Relaxed structures: MgYTl

The amount of Al in MgYTl was varied, by putting it in place of one Mg atom in cells of 27 and 18 atoms. In each cell the atoms and the lattice relaxed.

Al substituting for Mg in MgYTl (P-62m), 11.1% Al, relaxed in r2SCAN (VASP):
27
Lattice="7.5292 0.0151 4.6098 -3.7514 6.4976 4.6096 -3.7777 -6.5129 4.6098" pbc="T T T"
Tl -0.003 0.006 0.017
Mg -0.927 -1.564 2.311
Mg 1.818 0.021 2.311
Al -0.925 1.602 2.305
Y -2.179 -3.755 4.628
Y 1.599 -2.77 4.598
Y -3.197 -0.01 4.589
Tl -0.011 0.02 4.601
Y 4.341 0.01 4.628
Y 1.607 2.764 4.589
Y -2.143 3.712 4.631
Tl -0.001 -4.344 6.911
Tl -3.786 -2.176 6.913
Tl 3.762 -2.171 6.911
Mg -0.924 -1.591 6.92
Mg 1.84 0.004 6.92
Mg -0.911 1.577 6.933
Tl -3.763 2.147 6.918
Tl 3.777 2.191 6.913
Tl 0.022 4.333 6.918
Y 1.61 -2.789 9.208
Y -3.218 -0.017 9.221
Tl 0.003 -0.005 9.213
Y 1.624 2.779 9.221
Mg -0.927 -1.574 11.513
Mg 1.827 0.015 11.513
Mg -0.913 1.582 11.505

Al substituting for Mg in MgYTl (P-62m), 11.1% Al, relaxed in PBE (VASP):
27
Lattice="7.567 0.0178 4.6502 -3.768 6.5264 4.6501 -3.7989 -6.5443 4.6502" pbc="T T T"
Tl -0.002 0.003 0.015
Mg -0.935 -1.57 2.332
Mg 1.827 0.024 2.332
Al -0.933 1.615 2.322
Y 1.612 -2.792 4.64
Y -3.227 -0.01 4.63
Tl -0.013 0.023 4.642
Y 1.623 2.79 4.63
Y -2.183 -3.761 4.669
Y 4.349 0.01 4.669
Y -2.142 3.711 4.666
Tl 0 -4.365 6.973
Tl -3.801 -2.184 6.974
Tl 3.78 -2.182 6.973
Mg -0.927 -1.6 6.981
Mg 1.85 0.003 6.981
Mg -0.916 1.586 6.995
Tl -3.782 2.16 6.98
Tl 3.792 2.2 6.974
Tl 0.02 4.355 6.98
Y 1.628 -2.819 9.293
Y -3.248 -0.018 9.302
Tl 0.004 -0.006 9.293
Y 1.639 2.804 9.302
Mg -0.934 -1.582 11.613
Mg 1.837 0.017 11.613
Mg -0.917 1.588 11.607

Al substituting for Mg in MgYTl (P-62m), 16.7% Al, relaxed in r2SCAN (VASP):
{"group": "Amm2", "cell": {"a": 9.211, "b": 13.043, "c": 7.491}, "sites": [["Al", "2a", 0, 0, 0.7549], ["Mg", "2b", 0.5, 0, 0.756], ["Mg", "4d", 0, 0.1208, 0.1178], ["Mg", "4e", 0.5, 0.1234, 0.1212], ["Tl", "4c", 0.2489, 0, 0.999], ["Tl", "4d", 0, 0.1661, 0.5009], ["Tl", "4e", 0.5, 0.1665, 0.4999], ["Y", "4c", 0.2491, 0, 0.4277], ["Y", "8f", 0.2476, 0.2118, 0.789]]}

Al substituting for Mg in MgYTl (P-62m), 16.7% Al, relaxed in PBE (VASP):
{"group": "Amm2", "cell": {"a": 9.282, "b": 13.121, "c": 7.528}, "sites": [["Al", "2a", 0, 0, 0.754], ["Mg", "2b", 0.5, 0, 0.7561], ["Mg", "4d", 0, 0.1209, 0.1178], ["Mg", "4e", 0.5, 0.1233, 0.1212], ["Tl", "4c", 0.2491, 0, 0.9991], ["Tl", "4d", 0, 0.1663, 0.5005], ["Tl", "4e", 0.5, 0.1665, 0.5], ["Y", "4c", 0.2488, 0, 0.4298], ["Y", "8f", 0.2478, 0.2126, 0.7882]]}
